Relaxed structures: CuTeSeCl

Sheets with different numbers of (001) layers were taken from layered CuTeSeCl, stacked as in the bulk. Each sheet stands free in vacuum, and its atoms and in-plane lattice relaxed.

CuTeSeCl (P21/c), relaxed in HSE06+D3 (VASP):
{"group": "P2_1/c", "cell": {"a": 7.965, "b": 4.883, "c": 11.864, "beta": 117.09}, "sites": [["Cl", "4e", 0.0812, 0.6498, 0.3835], ["Cu", "4e", 0.1746, 0.6329, 0.7475], ["Se", "4e", 0.4209, 0.2117, 0.3451], ["Te", "4e", 0.2798, 0.5047, 0.1395]]}

CuTeSeCl (P21/c), relaxed in rVV10 (our DFT code):
{"group": "P2_1/c", "cell": {"a": 8.083, "b": 4.927, "c": 11.751, "beta": 117.16}, "sites": [["Cl", "4e", 0.082, 0.6292, 0.3833], ["Cu", "4e", 0.1824, 0.6463, 0.75], ["Se", "4e", 0.4194, 0.1974, 0.3512], ["Te", "4e", 0.274, 0.003, 0.6333]]}

CuTeSeCl (P21/c), relaxed in r2SCAN+D3(BJ) (our DFT code):
{"group": "P2_1/c", "cell": {"a": 7.948, "b": 4.838, "c": 11.702, "beta": 117.35}, "sites": [["Cl", "4e", 0.0842, 0.6267, 0.3814], ["Cu", "4e", 0.1787, 0.6462, 0.7473], ["Se", "4e", 0.419, 0.1943, 0.3481], ["Te", "4e", 0.2753, 0.0042, 0.6356]]}

CuTeSeCl (P21/c), relaxed in r2SCAN+D4 (our DFT code):
{"group": "P2_1/c", "cell": {"a": 7.95, "b": 4.873, "c": 11.756, "beta": 117.19}, "sites": [["Cl", "4e", 0.0829, 0.6266, 0.3806], ["Cu", "4e", 0.1776, 0.6478, 0.7469], ["Se", "4e", 0.4178, 0.1911, 0.3466], ["Te", "4e", 0.2762, 0.0033, 0.6365]]}

A sheet of CuTeSeCl (P21/c), 1 layer, relaxed in HSE06+D3 (VASP):
8
Lattice="4.9812 0 0 0 7.8266 0 0 0 15.788" pbc="T T F"
Cl 4.25 1.149 6.44
Te 2.524 6.387 6.761
Se 1.557 4.078 6.918
Cu 0.741 0.004 7.859
Cu 3.232 2.587 7.929
Se 4.048 6.34 8.87
Te 0.033 4.031 9.027
Cl 1.759 1.442 9.348

A sheet of CuTeSeCl (P21/c), 1 layer, relaxed in rVV10 (our DFT code):
8
Lattice="5.0773 0 0 0 7.8962 0 0 0 15.788" pbc="T T F"
Cl 4.36 1.195 6.457
Te 2.509 6.455 6.697
Se 1.626 4.076 6.891
Cu 3.29 2.643 7.926
Cu 0.752 7.868 7.862
Se 4.164 6.434 8.897
Te 5.048 4.056 9.091
Cl 1.821 1.419 9.331

A sheet of CuTeSeCl (P21/c), 1 layer, relaxed in r2SCAN+D3(BJ) (our DFT code):
8
Lattice="4.9603 0 0 0 7.8003 0 0 0 15.788" pbc="T T F"
Cl 4.269 1.203 6.48
Te 2.453 6.36 6.717
Se 1.58 4.025 6.926
Cu 0.732 7.775 7.842
Cu 3.212 2.608 7.946
Se 4.061 6.358 8.862
Te 4.933 4.023 9.071
Cl 1.789 1.379 9.308

A sheet of CuTeSeCl (P21/c), 1 layer, relaxed in r2SCAN+D4 (our DFT code):
8
Lattice="4.9728 0 0 0 7.8067 0 0 0 15.788" pbc="T T F"
Cl 4.279 1.203 6.485
Te 2.457 6.364 6.72
Se 1.587 4.03 6.928
Cu 0.733 7.779 7.842
Cu 3.22 2.613 7.946
Se 4.073 6.362 8.86
Te 4.944 4.027 9.068
Cl 1.792 1.382 9.303

A sheet of CuTeSeCl (P21/c), 2 layers, relaxed in HSE06+D3 (VASP):
16
Lattice="4.9301 0.0052 0 0.0091 7.8833 0 0 0 21.0215" pbc="T T F"
Cl 4.142 1.146 6.392
Te 2.447 6.393 6.688
Se 1.45 4.089 6.849
Cu 3.137 2.62 7.848
Cu 0.659 7.822 7.788
Se 3.919 6.369 8.828
Te 4.897 4.063 8.989
Cl 1.718 1.366 9.272
Cl 3.218 3.859 11.749
Te 0.039 1.163 12.033
Se 1.026 6.74 12.194
Cu 1.799 2.605 13.173
Cu 4.287 5.286 13.234
Se 3.486 1.136 14.172
Te 2.498 6.715 14.334
Cl 0.794 4.079 14.63

A sheet of CuTeSeCl (P21/c), 2 layers, relaxed in rVV10 (our DFT code):
16
Lattice="5.0136 0.0038 0 0.0069 7.9799 0 0 0 21.0215" pbc="T T F"
Cl 4.365 1.216 6.455
Te 2.56 6.512 6.688
Se 1.619 4.133 6.888
Cu 0.786 7.901 7.834
Cu 3.318 2.715 7.87
Se 4.135 6.513 8.934
Te 0.031 4.115 9.107
Cl 1.895 1.384 9.296
Cl 3.123 3.904 11.726
Te 4.988 1.173 11.915
Se 0.89 6.755 12.088
Cu 1.7 2.573 13.151
Cu 4.239 5.367 13.187
Se 3.4 1.155 14.134
Te 2.465 6.756 14.333
Cl 0.654 4.072 14.566

A sheet of CuTeSeCl (P21/c), 2 layers, relaxed in r2SCAN+D3(BJ) (our DFT code):
16
Lattice="4.9087 0.0048 0 0.0084 7.8677 0 0 0 21.0215" pbc="T T F"
Cl 4.277 1.204 6.496
Te 2.501 6.393 6.721
Se 1.584 4.057 6.925
Cu 0.762 7.782 7.841
Cu 3.238 2.654 7.925
Se 4.042 6.401 8.903
Te 0.035 4.054 9.085
Cl 1.862 1.332 9.283
Cl 3.052 3.883 11.738
Te 4.88 1.161 11.936
Se 0.881 6.682 12.119
Cu 1.677 2.561 13.097
Cu 4.16 5.301 13.18
Se 3.33 1.157 14.097
Te 2.421 6.689 14.301
Cl 0.637 4.011 14.525

A sheet of CuTeSeCl (P21/c), 2 layers, relaxed in r2SCAN+D4 (our DFT code):
16
Lattice="4.9298 0.0039 0 0.007 7.8732 0 0 0 21.0215" pbc="T T F"
Cl 4.303 1.195 6.493
Te 2.515 6.39 6.713
Se 1.604 4.054 6.919
Cu 0.776 7.781 7.831
Cu 3.258 2.648 7.916
Se 4.073 6.397 8.887
Te 0.037 4.051 9.073
Cl 1.874 1.33 9.271
Cl 3.061 3.887 11.75
Te 4.897 1.166 11.949
Se 0.869 6.694 12.135
Cu 1.676 2.57 13.106
Cu 4.166 5.31 13.191
Se 3.331 1.164 14.102
Te 2.426 6.701 14.309
Cl 0.632 4.022 14.529

A sheet of CuTeSeCl (P21/c), 3 layers, relaxed in HSE06+D3 (VASP):
24
Lattice="4.8908 0 0 0 7.8944 0 0 0 26.2551" pbc="T T F"
Cl 4.134 1.115 6.346
Te 2.451 6.366 6.644
Se 1.449 4.06 6.803
Cu 0.666 7.797 7.745
Cu 3.133 2.591 7.803
Se 3.896 6.34 8.795
Te 4.883 4.033 8.955
Cl 1.728 1.33 9.233
Cl 3.197 3.85 11.697
Te 0.049 1.126 11.956
Se 1.065 6.722 12.127
Cu 1.82 2.542 13.099
Cu 4.266 5.299 13.156
Se 3.51 1.119 14.128
Te 2.494 6.716 14.3
Cl 0.752 3.991 14.558
Cl 4.173 6.512 17.023
Te 2.437 3.809 17.3
Se 1.451 1.501 17.46
Cu 3.111 0.045 18.51
Cu 0.688 5.25 18.452
Se 3.895 3.781 19.453
Te 0.005 1.475 19.611
Cl 1.688 6.726 19.909

A sheet of CuTeSeCl (P21/c), 3 layers, relaxed in rVV10 (our DFT code):
24
Lattice="4.9948 0 0 0 8.0122 0 0 0 26.2551" pbc="T T F"
Cl 4.319 1.209 6.469
Te 2.523 6.529 6.699
Se 1.582 4.146 6.892
Cu 0.751 7.92 7.844
Cu 3.279 2.722 7.873
Se 4.089 6.524 8.949
Te 0.005 4.127 9.116
Cl 1.856 1.385 9.298
Cl 3.087 3.929 11.726
Te 4.947 1.166 11.909
Se 0.923 6.789 12.089
Cu 1.714 2.533 13.12
Cu 4.212 5.425 13.135
Se 3.42 1.169 14.166
Te 2.45 6.792 14.347
Cl 0.589 4.029 14.529
Cl 4.353 6.573 16.957
Te 2.502 3.831 17.14
Se 1.591 1.435 17.306
Cu 3.248 0.038 18.411
Cu 0.782 5.236 18.382
Se 4.08 3.812 19.363
Te 0.026 1.43 19.556
Cl 1.822 6.75 19.786

A sheet of CuTeSeCl (P21/c), 3 layers, relaxed in r2SCAN+D3(BJ) (our DFT code):
24
Lattice="4.8891 0 0 0 7.8907 0 0 0 26.2551" pbc="T T F"
Cl 4.234 1.19 6.512
Te 2.465 6.395 6.734
Se 1.545 4.057 6.932
Cu 3.196 2.649 7.933
Cu 0.727 7.786 7.853
Se 3.993 6.398 8.92
Te 0.009 4.054 9.099
Cl 1.825 1.322 9.293
Cl 3.025 3.882 11.753
Te 4.845 1.139 11.94
Se 0.905 6.692 12.122
Cu 1.691 2.508 13.095
Cu 4.136 5.329 13.16
Se 3.349 1.146 14.133
Te 2.4 6.698 14.315
Cl 0.58 3.956 14.503
Cl 4.27 6.515 16.962
Te 2.453 3.783 17.157
Se 1.548 1.44 17.335
Cu 0.751 5.189 18.322
Cu 3.172 0.052 18.402
Se 3.99 3.78 19.323
Te 0.02 1.443 19.521
Cl 1.789 6.648 19.743

A sheet of CuTeSeCl (P21/c), 3 layers, relaxed in r2SCAN+D4 (our DFT code):
24
Lattice="4.9135 0 0 0 7.8971 0 0 0 26.2551" pbc="T T F"
Cl 4.256 1.179 6.493
Te 2.474 6.391 6.709
Se 1.563 4.053 6.911
Cu 0.736 7.785 7.826
Cu 3.214 2.641 7.909
Se 4.024 6.393 8.888
Te 0.006 4.05 9.07
Cl 1.833 1.319 9.265
Cl 3.04 3.88 11.754
Te 4.87 1.139 11.942
Se 0.896 6.697 12.129
Cu 1.692 2.514 13.093
Cu 4.149 5.33 13.162
Se 3.352 1.147 14.126
Te 2.413 6.705 14.313
Cl 0.583 3.964 14.501
Cl 4.29 6.525 16.99
Te 2.463 3.794 17.186
Se 1.567 1.451 17.367
Cu 0.757 5.203 18.346
Cu 3.193 0.059 18.429
Se 4.019 3.791 19.344
Te 0.018 1.454 19.546
Cl 1.799 6.665 19.762
